Relaxed structures: PdNiSi

In PdNiSi, every Ni atom was replaced by Co, Ru or Ir. Each began in the structure of PdNiSi, and the atoms and the lattice relaxed within its symmetry.

PdIrSi (Amm2), held on the lattice of PdNiSi, relaxed in PBEsol:
{"group": "Amm2", "cell": {"a": 3.19, "b": 11.21, "c": 6.3}, "sites": [["Ir", "2a", 0, 0, 0.7318], ["Ir", "4e", 0.5, 0.1945, 0.7972], ["Pd", "2b", 0.5, 0, 0.3873], ["Pd", "4d", 0, 0.1322, 0.1396], ["Si", "2b", 0.5, 0, 0.9946], ["Si", "4d", 0, 0.1691, 0.5063]]}
